Computed properties of TiCoAl (P3m1)

The starting structure is that of Al (Fm-3m), with 1/3 of the Al replaced by Ti and 1/3 of the Al replaced by Co in one ordered arrangement.

Method
We optimised the atoms and lattice with plane-wave PBE in VASP, keeping the symmetry. For comparison we relaxed it with the machine-learned potential PET-OMat-S and PBEsol (GPAW).

Computing times, on virtual CPUs of a shared server
Method | k-points | One run
PBE (VASP) | 15×15×6 | not given
PBEsol (GPAW) | 15×15×6 | 63 s on 2 CPUs
revTPSS (VASP) | 15×15×6 | not given
PET-OMat-S | n/a | under 1 s on 1 CPU
One run is the wall time to compute the 3-atom cell from scratch, at fixed geometry with those k-points, plus any analysis of its bands, orbitals and charges, which differs between methods.

A machine-learned potential finds that this structure, once disturbed, distorts and gains at least 320 meV per atom. The density of states is a broadened average over interpolated bands, and can be 20% or more from the value at the Fermi level itself. The properties listed below are for a state with no moment on Co. The Fermi velocity is from interpolated bands, which at times puts it 10 to 20% too low.

Structure
data_TiCoAl
_symmetry_space_group_name_H-M 'P3m1'
_symmetry_Int_Tables_number 156
_cell_length_a 2.857
_cell_length_b 2.857
_cell_length_c 6.095
_cell_angle_alpha 90
_cell_angle_beta 90
_cell_angle_gamma 120
loop_
_atom_site_label
_atom_site_fract_x
_atom_site_fract_y
_atom_site_fract_z
Al1 0.6667 0.3333 0.6435
Ti1 0 0 0.0307
Co1 0.3333 0.6667 0.3259

Properties
Formation energy (eV/atom): PBE gives −0.141, PET-OMat-S gives −0.135
Volume per atom (Å³): PBE gives 14.36, PET-OMat-S gives 14.19, PBEsol gives 13.88
Density of states at E_F (states/eV per atom): PBE gives 1.07, PBEsol gives 1.09
Highest phonon at Γ (cm⁻¹): PBE gives 303, PET-OMat-S gives 302
Mean Fermi velocity (10⁵ m/s): PBE gives 1.4, PBEsol gives 1.6

It has no band gap in PBE, and the states at the Fermi level are mainly Co d and Ti d.

Stability
At 0 K, PBE finds almost no stiffness against one strain.